Relaxed structures: Ti3Al

Films of Ti3Al with (10-11) faces were cut to different thicknesses. Each has the bulk's composition, and bare surfaces. The in-plane lattice was held at the bulk's, and all atoms relaxed.

The (10-11) surface of Ti3Al (P63/mmc), 6.7 Å film, relaxed in r2SCAN:
16
Lattice="5.7462 0 0 -2.8731 6.7977 0 0 0 19.1688" pbc="T T F"
Al 0 6.411 6.561
Ti 2.873 6.37 6.656
Ti 1.4 1.679 7.651
Ti 4.346 1.679 7.651
Ti -1.496 4.646 8.201
Ti 1.496 4.646 8.201
Ti 0 6.704 9.319
Al 2.873 6.784 9.382
Al 2.873 2.733 9.787
Ti 0 2.814 9.85
Ti -1.496 4.872 10.968
Ti 1.496 4.872 10.968
Ti 1.473 1.041 11.518
Ti 4.274 1.041 11.518
Ti 2.873 3.147 12.513
Al 0 3.106 12.607

The (10-11) surface of Ti3Al (P63/mmc), 6.7 Å film, relaxed in PBEsol:
16
Lattice="5.6869 0 0 -2.8435 6.745 0 0 0 19.1688" pbc="T T F"
Al 0 6.358 6.58
Ti 2.843 6.319 6.688
Ti 1.383 1.674 7.665
Ti 4.304 1.674 7.665
Ti -1.48 4.601 8.212
Ti 1.48 4.601 8.212
Ti 0 6.644 9.323
Al 2.843 6.737 9.383
Al 2.843 2.707 9.785
Ti 0 2.799 9.846
Ti -1.48 4.842 10.957
Ti 1.48 4.842 10.957
Ti 1.461 1.024 11.504
Ti 4.226 1.024 11.504
Ti 2.843 3.125 12.481
Al 0 3.085 12.588

The (10-11) surface of Ti3Al (P63/mmc), 6.7 Å film, relaxed in r2SCAN+D3(BJ)-ATM:
16
Lattice="5.7205 0 0 -2.8603 6.7686 0 0 0 19.1688" pbc="T T F"
Al 0 6.38 6.563
Ti 2.86 6.338 6.661
Ti 1.396 1.677 7.65
Ti 4.324 1.677 7.65
Ti -1.488 4.621 8.204
Ti 1.488 4.621 8.204
Ti 0 6.676 9.319
Al 2.86 6.757 9.38
Al 2.86 2.719 9.789
Ti 0 2.8 9.85
Ti -1.488 4.855 10.965
Ti 1.488 4.855 10.965
Ti 1.464 1.031 11.518
Ti 4.257 1.031 11.518
Ti 2.86 3.138 12.508
Al 0 3.097 12.606

The (10-11) surface of Ti3Al (P63/mmc), 10.1 Å film, relaxed in r2SCAN:
24
Lattice="5.7462 0 0 -2.8731 6.7977 0 0 0 22.5336" pbc="T T F"
Al 0 6.412 6.549
Ti 2.873 6.353 6.63
Ti 1.39 1.695 7.63
Ti 4.356 1.695 7.63
Ti -1.482 4.65 8.198
Ti 1.482 4.65 8.198
Ti 0 6.75 9.268
Al 2.873 6.781 9.329
Al 2.873 2.752 9.812
Ti 0 2.778 9.864
Ti -1.475 4.909 10.996
Ti 1.475 4.909 10.996
Ti 1.398 0.983 11.537
Ti 4.348 0.983 11.537
Al 0 3.14 12.721
Ti 2.873 3.114 12.669
Al 2.873 5.909 13.205
Ti 0 5.94 13.266
Ti 1.391 1.242 14.336
Ti 4.355 1.242 14.336
Ti -1.483 4.197 14.904
Ti 1.483 4.197 14.904
Ti 2.873 6.336 15.903
Al 0 6.278 15.984

The (10-11) surface of Ti3Al (P63/mmc), 10.1 Å film, relaxed in PBEsol:
24
Lattice="5.6869 0 0 -2.8435 6.745 0 0 0 22.5336" pbc="T T F"
Al 0 6.35 6.572
Ti 2.843 6.295 6.69
Ti 1.373 1.683 7.655
Ti 4.314 1.683 7.655
Ti -1.469 4.595 8.224
Ti 1.469 4.595 8.224
Ti 0 6.683 9.275
Al 2.843 6.726 9.352
Al 2.843 2.721 9.827
Ti 0 2.762 9.869
Ti -1.453 4.876 10.998
Ti 1.453 4.876 10.998
Ti 1.391 0.97 11.535
Ti 4.296 0.97 11.535
Al 0 3.125 12.706
Ti 2.843 3.085 12.665
Al 2.843 5.866 13.182
Ti 0 5.908 13.259
Ti 1.375 1.251 14.31
Ti 4.312 1.251 14.31
Ti -1.471 4.163 14.879
Ti 1.471 4.163 14.879
Ti 2.843 6.296 15.844
Al 0 6.241 15.961

The (10-11) surface of Ti3Al (P63/mmc), 10.1 Å film, relaxed in r2SCAN+D3(BJ)-ATM:
24
Lattice="5.7205 0 0 -2.8603 6.7686 0 0 0 22.5336" pbc="T T F"
Ti 2.86 6.322 6.643
Al 0 6.381 6.556
Ti 1.386 1.694 7.637
Ti 4.335 1.694 7.637
Ti -1.475 4.626 8.208
Ti 1.475 4.626 8.208
Ti 0 6.722 9.274
Al 2.86 6.753 9.335
Al 2.86 2.74 9.819
Ti 0 2.765 9.872
Ti -1.468 4.89 10.998
Ti 1.468 4.89 10.998
Ti 1.392 0.976 11.536
Ti 4.328 0.976 11.536
Al 0 3.127 12.715
Ti 2.86 3.101 12.662
Al 2.86 5.882 13.199
Ti 0 5.913 13.26
Ti 1.385 1.241 14.325
Ti 4.335 1.241 14.325
Ti -1.475 4.173 14.897
Ti 1.475 4.173 14.897
Ti 2.86 6.313 15.891
Al 0 6.254 15.977

The (10-11) surface of Ti3Al (P63/mmc), 10.1 Å film, relaxed in HISS:
24
Lattice="5.7274 0 0 -2.8637 6.7575 0 0 0 22.5336" pbc="T T F"
Ti 2.864 6.327 6.63
Al 0 6.395 6.586
Ti 1.359 1.674 7.645
Ti 4.368 1.674 7.645
Ti -1.464 4.643 8.222
Ti 1.464 4.643 8.222
Ti 0 6.729 9.274
Al 2.864 6.743 9.335
Al 2.864 2.749 9.812
Ti 0 2.755 9.884
Ti -1.474 4.868 10.989
Ti 1.474 4.868 10.989
Ti 1.389 0.989 11.544
Ti 4.338 0.989 11.544
Ti 2.864 3.103 12.65
Al 0 3.108 12.722
Al 2.864 5.871 13.198
Ti 0 5.886 13.259
Ti 1.4 1.214 14.312
Ti 4.327 1.214 14.312
Ti -1.504 4.183 14.889
Ti 1.504 4.183 14.889
Al 0 6.22 15.948
Ti 2.864 6.288 15.904

The (10-11) surface of Ti3Al (P63/mmc), 13.5 Å film, relaxed in r2SCAN:
32
Lattice="5.7462 0 0 -2.8731 6.7977 0 0 0 25.8985" pbc="T T F"
Al 0 6.415 6.529
Ti 2.873 6.364 6.62
Ti 1.387 1.706 7.618
Ti 4.359 1.706 7.618
Ti -1.48 4.663 8.185
Ti 1.48 4.663 8.185
Ti 0 6.761 9.246
Al 2.873 6.796 9.317
Ti 0 2.778 9.849
Al 2.873 2.766 9.802
Ti -1.476 4.932 10.983
Ti 1.476 4.932 10.983
Ti 1.405 0.981 11.532
Ti 4.341 0.981 11.532
Ti 2.873 3.143 12.634
Al 0 3.139 12.667
Al 2.873 5.926 13.232
Ti 0 5.921 13.265
Ti 1.405 1.285 14.366
Ti 4.341 1.285 14.366
Ti -1.397 4.133 14.915
Ti 1.397 4.133 14.915
Ti 2.873 6.286 16.05
Al 0 6.299 16.096
Al 0 2.268 16.581
Ti 2.873 2.304 16.652
Ti -1.393 4.402 17.713
Ti 1.393 4.402 17.713
Ti 1.387 0.561 18.28
Ti 4.359 0.561 18.28
Ti 0 2.7 19.279
Al 2.873 2.649 19.369

The (10-11) surface of Ti3Al (P63/mmc), 13.5 Å film, relaxed in PBEsol:
32
Lattice="5.6869 0 0 -2.8435 6.745 0 0 0 25.8985" pbc="T T F"
Al 0 6.347 6.564
Ti 2.843 6.299 6.689
Ti 1.371 1.686 7.657
Ti 4.316 1.686 7.657
Ti -1.467 4.6 8.223
Ti 1.467 4.6 8.223
Ti 0 6.692 9.264
Al 2.843 6.732 9.35
Al 2.843 2.728 9.828
Ti 0 2.753 9.867
Ti -1.453 4.893 10.997
Ti 1.453 4.893 10.997
Ti 1.398 0.961 11.542
Ti 4.289 0.961 11.542
Ti 2.843 3.112 12.637
Al 0 3.112 12.669
Al 2.843 5.882 13.23
Ti 0 5.882 13.262
Ti 1.398 1.288 14.356
Ti 4.289 1.288 14.356
Ti -1.39 4.101 14.902
Ti 1.39 4.101 14.902
Ti 2.843 6.241 16.032
Al 0 6.266 16.071
Al 0 2.262 16.548
Ti 2.843 2.302 16.635
Ti -1.376 4.394 17.676
Ti 1.376 4.394 17.676
Ti 1.371 0.563 18.242
Ti 4.316 0.563 18.242
Ti 0 2.695 19.21
Al 2.843 2.647 19.334

The (10-11) surface of Ti3Al (P63/mmc), 13.5 Å film, relaxed in r2SCAN+D3(BJ)-ATM:
32
Lattice="5.7205 0 0 -2.8603 6.7686 0 0 0 25.8985" pbc="T T F"
Al 0 6.383 6.544
Ti 2.86 6.332 6.64
Ti 1.383 1.703 7.634
Ti 4.338 1.703 7.634
Ti -1.473 4.638 8.203
Ti 1.473 4.638 8.203
Ti 0 6.732 9.26
Al 2.86 6.767 9.331
Al 2.86 2.752 9.815
Ti 0 2.765 9.864
Ti -1.468 4.911 10.992
Ti 1.468 4.911 10.992
Ti 1.4 0.975 11.537
Ti 4.321 0.975 11.537
Ti 2.86 3.129 12.635
Al 0 3.125 12.669
Al 2.86 5.901 13.23
Ti 0 5.896 13.263
Ti 1.4 1.281 14.361
Ti 4.321 1.281 14.361
Ti -1.392 4.115 14.906
Ti 1.392 4.115 14.906
Ti 2.86 6.26 16.035
Al 0 6.274 16.083
Al 0 2.259 16.568
Ti 2.86 2.293 16.639
Ti -1.387 4.388 17.696
Ti 1.387 4.388 17.696
Ti 1.383 0.554 18.265
Ti 4.338 0.554 18.265
Ti 0 2.693 19.258
Al 2.86 2.642 19.355

The (10-11) surface of Ti3Al (P63/mmc), 13.5 Å film, relaxed in HSE06:
32
Lattice="5.7405 0 0 -2.8702 6.7771 0 0 0 25.8985" pbc="T T F"
Al 0 6.416 6.556
Ti 2.87 6.364 6.636
Ti 1.37 1.704 7.637
Ti 4.37 1.704 7.637
Ti -1.476 4.675 8.202
Ti 1.476 4.675 8.202
Ti 0 6.758 9.248
Al 0 0.01 9.33
Al 2.87 2.773 9.806
Ti 0 2.773 9.866
Ti -1.479 4.913 10.984
Ti 1.479 4.913 10.984
Ti 1.399 0.996 11.543
Ti 4.341 0.996 11.543
Ti 2.87 3.142 12.625
Al 0 3.13 12.67
Al 2.87 5.907 13.228
Ti 0 5.895 13.273
Ti 1.399 1.264 14.355
Ti 4.341 1.264 14.355
Ti -1.391 4.124 14.915
Ti 1.391 4.124 14.915
Ti 2.87 6.264 16.033
Al 0 6.263 16.093
Al 0 2.25 16.569
Ti 2.87 2.278 16.65
Ti -1.395 4.362 17.696
Ti 1.395 4.362 17.696
Ti 1.37 0.555 18.261
Ti 4.37 0.555 18.261
Al 2.87 2.621 19.343
Ti 0 2.673 19.262

The (10-11) surface of Ti3Al (P63/mmc), 13.5 Å film, relaxed in HISS:
32
Lattice="5.7274 0 0 -2.8637 6.7575 0 0 0 25.8985" pbc="T T F"
Ti 2.864 6.339 6.625
Al 0 6.407 6.582
Ti 1.356 1.691 7.645
Ti 4.372 1.691 7.645
Ti -1.463 4.664 8.22
Ti 1.463 4.664 8.22
Al 0 0.008 9.333
Ti 0 6.75 9.266
Al 2.864 2.77 9.81
Ti 0 2.761 9.878
Ti -1.473 4.894 10.993
Ti 1.473 4.894 10.993
Ti 1.394 0.993 11.553
Ti 4.333 0.993 11.553
Ti 2.864 3.13 12.621
Al 0 3.124 12.671
Al 2.864 5.887 13.227
Ti 0 5.881 13.277
Ti 1.394 1.26 14.346
Ti 4.333 1.26 14.346
Ti -1.39 4.117 14.905
Ti 1.39 4.117 14.905
Ti 2.864 6.249 16.021
Al 0 6.241 16.089
Al 0 2.245 16.566
Ti 2.864 2.261 16.632
Ti -1.401 4.346 17.679
Ti 1.401 4.346 17.679
Ti 1.356 0.562 18.253
Ti 4.372 0.562 18.253
Al 2.864 2.603 19.317
Ti 0 2.672 19.273

The (10-11) surface of Ti3Al (P63/mmc), 16.8 Å film, relaxed in r2SCAN:
40
Lattice="5.7462 0 0 -2.8731 6.7977 0 0 0 29.2633" pbc="T T F"
Al 0 6.422 6.514
Ti 2.873 6.371 6.61
Ti 1.386 1.713 7.607
Ti 4.36 1.713 7.607
Ti -1.48 4.669 8.172
Ti 1.48 4.669 8.172
Ti 0 6.767 9.228
Al 0 0.004 9.305
Ti 0 2.783 9.834
Al 2.873 2.773 9.788
Ti -1.475 4.94 10.97
Ti 1.475 4.94 10.97
Ti 1.405 0.988 11.519
Ti 4.341 0.988 11.519
Ti 2.873 3.148 12.615
Al 0 3.149 12.654
Ti 0 5.919 13.247
Al 2.873 5.935 13.219
Ti 1.403 1.304 14.353
Ti 4.343 1.304 14.353
Ti -1.403 4.135 14.911
Ti 1.403 4.135 14.911
Al 0 6.301 16.044
Ti 2.873 6.318 16.016
Al 0 2.29 16.609
Ti 2.873 2.291 16.648
Ti -1.405 4.451 17.744
Ti 1.405 4.451 17.744
Ti 1.475 0.499 18.293
Ti 4.271 0.499 18.293
Ti 0 2.656 19.429
Al 2.873 2.666 19.476
Al 0 5.435 19.958
Ti 2.873 5.469 20.035
Ti 1.48 0.77 21.091
Ti 4.266 0.77 21.091
Ti -1.386 3.726 21.656
Ti 1.386 3.726 21.656
Al 2.873 5.815 22.75
Ti 0 5.866 22.653

The (10-11) surface of Ti3Al (P63/mmc), 16.8 Å film, relaxed in PBEsol:
40
Lattice="5.6869 0 0 -2.8435 6.745 0 0 0 29.2633" pbc="T T F"
Al 0 6.348 6.562
Ti 2.843 6.3 6.692
Ti 1.371 1.688 7.658
Ti 4.316 1.688 7.658
Ti -1.468 4.601 8.222
Ti 1.468 4.601 8.222
Ti 0 6.692 9.259
Al 2.843 6.732 9.352
Al 2.843 2.729 9.827
Ti 0 2.751 9.864
Ti -1.453 4.893 10.997
Ti 1.453 4.893 10.997
Ti 1.399 0.962 11.541
Ti 4.288 0.962 11.541
Ti 2.843 3.111 12.632
Al 0 3.116 12.667
Al 2.843 5.884 13.229
Ti 0 5.87 13.255
Ti 1.395 1.298 14.355
Ti 4.292 1.298 14.355
Ti -1.395 4.099 14.908
Ti 1.395 4.099 14.908
Al 0 6.258 16.034
Ti 2.843 6.272 16.008
Al 0 2.281 16.596
Ti 2.843 2.285 16.632
Ti -1.399 4.434 17.722
Ti 1.399 4.434 17.722
Ti 1.453 0.504 18.266
Ti 4.234 0.504 18.266
Ti 0 2.645 19.399
Al 2.843 2.668 19.436
Al 0 5.409 19.912
Ti 2.843 5.45 20.004
Ti 1.468 0.796 21.041
Ti 4.219 0.796 21.041
Ti -1.371 3.709 21.606
Ti 1.371 3.709 21.606
Ti 0 5.842 22.571
Al 2.843 5.794 22.701

The (10-11) surface of Ti3Al (P63/mmc), 16.8 Å film, relaxed in r2SCAN+D3(BJ)-ATM:
40
Lattice="5.7205 0 0 -2.8603 6.7686 0 0 0 29.2633" pbc="T T F"
Al 0 6.391 6.536
Ti 2.86 6.34 6.638
Ti 1.381 1.711 7.63
Ti 4.339 1.711 7.63
Ti -1.473 4.645 8.197
Ti 1.473 4.645 8.197
Ti 0 6.74 9.25
Al 0 0.005 9.327
Al 2.86 2.76 9.809
Ti 0 2.771 9.856
Ti -1.468 4.919 10.987
Ti 1.468 4.919 10.987
Ti 1.4 0.982 11.532
Ti 4.321 0.982 11.532
Ti 2.86 3.134 12.624
Al 0 3.135 12.663
Al 2.86 5.91 13.226
Ti 0 5.894 13.252
Ti 1.398 1.299 14.355
Ti 4.323 1.299 14.355
Ti -1.398 4.116 14.909
Ti 1.398 4.116 14.909
Al 0 6.275 16.038
Ti 2.86 6.291 16.011
Al 0 2.28 16.6
Ti 2.86 2.282 16.64
Ti -1.4 4.434 17.731
Ti 1.4 4.434 17.731
Ti 1.468 0.497 18.276
Ti 4.253 0.497 18.276
Ti 0 2.645 19.407
Al 2.86 2.656 19.454
Al 0 5.411 19.937
Ti 2.86 5.445 20.013
Ti 1.473 0.771 21.066
Ti 4.247 0.771 21.066
Ti -1.381 3.705 21.633
Ti 1.381 3.705 21.633
Ti 0 5.844 22.625
Al 2.86 5.793 22.727

The (10-11) surface of Ti3Al (P63/mmc), 16.8 Å film, relaxed in HSE06:
40
Lattice="5.7405 0 0 -2.8702 6.7771 0 0 0 29.2633" pbc="T T F"
Al 0 6.426 6.547
Ti 2.87 6.381 6.629
Ti 1.369 1.72 7.633
Ti 4.371 1.72 7.633
Ti -1.474 4.692 8.193
Ti 1.474 4.692 8.193
Ti 0 6.768 9.236
Al 0 0.024 9.323
Al 2.87 2.789 9.797
Ti 0 2.785 9.853
Ti -1.479 4.929 10.979
Ti 1.479 4.929 10.979
Ti 1.401 1.009 11.532
Ti 4.34 1.009 11.532
Ti 2.87 3.15 12.61
Al 0 3.149 12.665
Al 2.87 5.924 13.223
Ti 0 5.903 13.26
Ti 1.399 1.292 14.349
Ti 4.341 1.292 14.349
Ti -1.399 4.131 14.914
Ti 1.399 4.131 14.914
Al 0 6.276 16.041
Ti 2.87 6.297 16.004
Al 0 2.274 16.598
Ti 2.87 2.273 16.653
Ti -1.401 4.414 17.731
Ti 1.401 4.414 17.731
Ti 1.479 0.494 18.284
Ti 4.262 0.494 18.284
Ti 0 2.637 19.41
Al 2.87 2.633 19.466
Al 0 5.398 19.94
Ti 2.87 5.432 20.027
Ti 1.474 0.73 21.071
Ti 4.266 0.73 21.071
Ti -1.369 3.703 21.631
Ti 1.369 3.703 21.631
Ti 0 5.819 22.634
Al 2.87 5.774 22.716

The (10-11) surface of Ti3Al (P63/mmc), 16.8 Å film, relaxed in HISS:
40
Lattice="5.7274 0 0 -2.8637 6.7575 0 0 0 29.2633" pbc="T T F"
Al 0 6.422 6.577
Ti 2.864 6.358 6.63
Ti 1.358 1.707 7.647
Ti 4.369 1.707 7.647
Ti -1.463 4.681 8.213
Ti 1.463 4.681 8.213
Al 0 0.021 9.335
Ti 2.864 0.004 9.262
Al 2.864 2.788 9.809
Ti 0 2.771 9.871
Ti -1.477 4.91 10.994
Ti 1.477 4.91 10.994
Ti 1.393 1.01 11.545
Ti 4.334 1.01 11.545
Ti 2.864 3.145 12.616
Al 0 3.143 12.671
Al 2.864 5.907 13.226
Ti 0 5.885 13.269
Ti 1.393 1.284 14.351
Ti 4.335 1.284 14.351
Ti -1.393 4.122 14.913
Ti 1.393 4.122 14.913
Al 0 6.257 16.037
Ti 2.864 6.279 15.994
Al 0 2.264 16.592
Ti 2.864 2.262 16.648
Ti -1.393 4.397 17.719
Ti 1.393 4.397 17.719
Ti 1.477 0.497 18.269
Ti 4.251 0.497 18.269
Ti 0 2.636 19.393
Al 2.864 2.619 19.454
Al 0 5.385 19.929
Ti 2.864 5.403 20.001
Ti 1.463 0.726 21.051
Ti 4.264 0.726 21.051
Ti -1.358 3.7 21.617
Ti 1.358 3.7 21.617
Ti 0 5.807 22.634
Al 2.864 5.742 22.686
